Relaxed structures: Si5C3

In Si5C3 at 2 GPa, every Si atom was replaced by Ge or Sn. Each began in the structure of Si5C3, and the atoms and the lattice relaxed at 2 GPa within its symmetry.

Si5C3 (R3m), at 2 GPa, relaxed in PBEsol (VASP):
{"group": "R3m", "cell": {"a": 2.714, "c": 42.431}, "sites": [["C", "3a", 0, 0, 0.1182], ["C", "3a", 0, 0, 0.4413], ["C", "3a", 0, 0, 0.6289], ["Si", "3a", 0, 0, 0.1653], ["Si", "3a", 0, 0, 0.3941], ["Si", "3a", 0, 0, 0.6727], ["Si", "3a", 0, 0, 0.8865], ["Si", "3a", 0, 0, 0.9431]]}

Ge5C3 (R3m), at 2 GPa, relaxed in PBEsol (VASP):
{"group": "R3m", "cell": {"a": 2.821, "c": 47.48}, "sites": [["C", "3a", 0, 0, 0.1172], ["C", "3a", 0, 0, 0.442], ["C", "3a", 0, 0, 0.6291], ["Ge", "3a", 0, 0, 0.1614], ["Ge", "3a", 0, 0, 0.3978], ["Ge", "3a", 0, 0, 0.6703], ["Ge", "3a", 0, 0, 0.8895], ["Ge", "3a", 0, 0, 0.9428]]}

Sn5C3 (R3m), at 2 GPa, relaxed in PBEsol (VASP):
{"group": "R3m", "cell": {"a": 3.091, "c": 52.141}, "sites": [["C", "3a", 0, 0, 0.1173], ["C", "3a", 0, 0, 0.4424], ["C", "3a", 0, 0, 0.6303], ["Sn", "3a", 0, 0, 0.1611], ["Sn", "3a", 0, 0, 0.3988], ["Sn", "3a", 0, 0, 0.6715], ["Sn", "3a", 0, 0, 0.8863], ["Sn", "3a", 0, 0, 0.9424]]}
